Relaxed structures: RuCuGa4

In RuCuGa4, one Ru atom in 4 was replaced by Mo, Ir or Pt. All runs used one cell of 24 atoms, in which the atoms and the lattice relaxed.

Mo substituting for Ru in RuCuGa4 (Pmmm), 1 in 4, relaxed in LDA (GPAW):
{"group": "Fmmm", "cell": {"a": 8.648, "b": 12.825, "c": 13.144}, "sites": [["Cu", "16k", 0.25, 0.1331, 0.25], ["Ga", "16j", 0.25, 0.25, 0.0981], ["Ga", "16m", 0, 0.1259, 0.3491], ["Ga", "16m", 0, 0.1262, 0.1499], ["Ga", "16n", 0.2471, 0, 0.105], ["Mo", "4b", 0, 0, 0.5], ["Ru", "4a", 0, 0, 0], ["Ru", "8h", 0, 0.2477, 0]]}

Ir substituting for Ru in RuCuGa4 (Pmmm), 1 in 4, relaxed in LDA (GPAW):
{"group": "Fmmm", "cell": {"a": 8.746, "b": 12.463, "c": 13.143}, "sites": [["Cu", "16k", 0.25, 0.1234, 0.25], ["Ga", "16j", 0.25, 0.25, 0.0999], ["Ga", "16m", 0, 0.1256, 0.3473], ["Ga", "16m", 0, 0.1259, 0.1492], ["Ga", "16n", 0.2481, 0, 0.0997], ["Ir", "4b", 0, 0, 0.5], ["Ru", "4a", 0, 0, 0], ["Ru", "8h", 0, 0.2463, 0.5]]}

Pt substituting for Ru in RuCuGa4 (Pmmm), 1 in 4, relaxed in LDA (GPAW):
{"group": "Fmmm", "cell": {"a": 8.799, "b": 12.355, "c": 13.189}, "sites": [["Cu", "16k", 0.25, 0.123, 0.25], ["Ga", "16j", 0.25, 0.25, 0.0993], ["Ga", "16m", 0, 0.1267, 0.3448], ["Ga", "16m", 0, 0.1273, 0.1483], ["Ga", "16n", 0.2454, 0, 0.1002], ["Pt", "4b", 0, 0, 0.5], ["Ru", "4a", 0, 0, 0], ["Ru", "8h", 0, 0.243, 0.5]]}
